Trigonal Sc2YSe from first principles

This crystal was derived from Sc2InS (R3m) by replacing S by Se, then replacing In by Y.

How was it computed?
We optimised the atoms and lattice with plane-wave r2SCAN in VASP, keeping the symmetry. We then ran RPA@r2SCAN (VASP) on the result. For comparison we relaxed it with PBEsol (VASP) and the machine-learned potential PET-MAD-S 1.6.

Computing times, on virtual CPUs of a shared Intel Xeon server
Method | k-points | One run
r2SCAN (VASP) | 11×11×11 | 5.7 min on 1 CPU
PBEsol (VASP) | 11×11×11 | 2 min on 1 CPU
rSCAN (VASP) | 11×11×11 | 6.8 min on 1 CPU
MS1 (VASP) | 11×11×11 | 4.5 min on 2 CPUs
RPA@r2SCAN (VASP) | n/a | 45 min on 16 CPUs
PET-MAD-S 1.6 | n/a | under 1 s on 1 CPU
One run is the wall time to compute the 4-atom cell from scratch, at fixed geometry with those k-points, plus any analysis of its bands, orbitals and charges, which differs between methods. The RPA's time for a cell covers about twenty starts of its program, on the primitive cell and several k-meshes, which count as one run.

The RPA's numerical error is about 5 meV per atom in a crystal with a clear gap and 15 in one without, or at times three times that, so it doesn't resolve smaller differences. The Fermi velocity is from interpolated bands, which at times puts it 10 to 20% too low. The density of states is a broadened average over interpolated bands, and can be 20% or more from the value at the Fermi level itself.

What does the calculation predict?
Property | r2SCAN | PBEsol | RPA@r2SCAN | PET-MAD-S 1.6
Formation energy (eV/atom) | −0.861 | −0.776 | −0.828 | −0.864
Volume per atom (Å³) | 25.60 | 24.37 | n/a | 25.45
Bulk modulus (GPa) | n/a | n/a | n/a | 58
Density of states at E_F (states/eV per atom) | 1.00 | 1.21 | n/a | n/a
Mean Fermi velocity (10⁵ m/s) | 1.8 | 1.4 | n/a | n/a

It has no band gap in r2SCAN, and the states at the Fermi level are mainly Sc d and Y d.

What is known of its stability?
At 0 K, PET-MAD-S 1.6 finds no imaginary vibration in a supercell of 64 atoms.

Where are the atoms?
data_Sc2YSe
_symmetry_space_group_name_H-M 'R3m'
_symmetry_Int_Tables_number 160
_cell_length_a 3.663
_cell_length_b 3.663
_cell_length_c 26.43
_cell_angle_alpha 90
_cell_angle_beta 90
_cell_angle_gamma 120
loop_
_atom_site_label
_atom_site_fract_x
_atom_site_fract_y
_atom_site_fract_z
Se1 0 0 0.3977
Sc1 0 0 0.0006
Sc2 0 0 0.7939
Y1 0 0 0.564